Relaxed structures: AgCuAuSn

In AgCuAuSn, every Au atom was replaced by Co or Pd. Each began in the structure of AgCuAuSn, and the atoms and the lattice relaxed within its symmetry.

AgCuAuSn (F-43m), unstable to distortion according to a learned potential, relaxed in LDA (VASP):
{"group": "F-43m", "cell": {"a": 6.429}, "sites": [["Ag", "4d", 0.25, 0.25, 0.75], ["Au", "4c", 0.25, 0.25, 0.25], ["Cu", "4a", 0, 0, 0], ["Sn", "4b", 0, 0, 0.5]]}

AgCuCoSn (F-43m), spin-polarized, unstable to distortion according to a learned potential, relaxed in LDA (VASP):
{"group": "F-43m", "cell": {"a": 6.102}, "sites": [["Ag", "4d", 0.25, 0.25, 0.75], ["Co", "4c", 0.25, 0.25, 0.25], ["Cu", "4a", 0, 0, 0], ["Sn", "4b", 0, 0, 0.5]]}

AgCuPdSn (F-43m), unstable to distortion according to a learned potential, relaxed in LDA (VASP):
{"group": "F-43m", "cell": {"a": 6.28}, "sites": [["Ag", "4d", 0.25, 0.25, 0.75], ["Cu", "4a", 0, 0, 0], ["Pd", "4c", 0.25, 0.25, 0.25], ["Sn", "4b", 0, 0, 0.5]]}

AgCuCoSn (F-43m), held on the lattice of AgCuAuSn, spin-polarized, relaxed in PBEsol (Quantum ESPRESSO):
{"group": "F-43m", "cell": {"a": 6.481}, "sites": [["Ag", "4d", 0.25, 0.25, 0.75], ["Co", "4c", 0.25, 0.25, 0.25], ["Cu", "4a", 0, 0, 0], ["Sn", "4b", 0, 0, 0.5]]}

AgCuCoSn (F-43m), held on the lattice of AgCuAuSn, spin-polarized, relaxed in LDA (VASP):
{"group": "F-43m", "cell": {"a": 6.429}, "sites": [["Ag", "4d", 0.25, 0.25, 0.75], ["Co", "4c", 0.25, 0.25, 0.25], ["Cu", "4a", 0, 0, 0], ["Sn", "4b", 0, 0, 0.5]]}
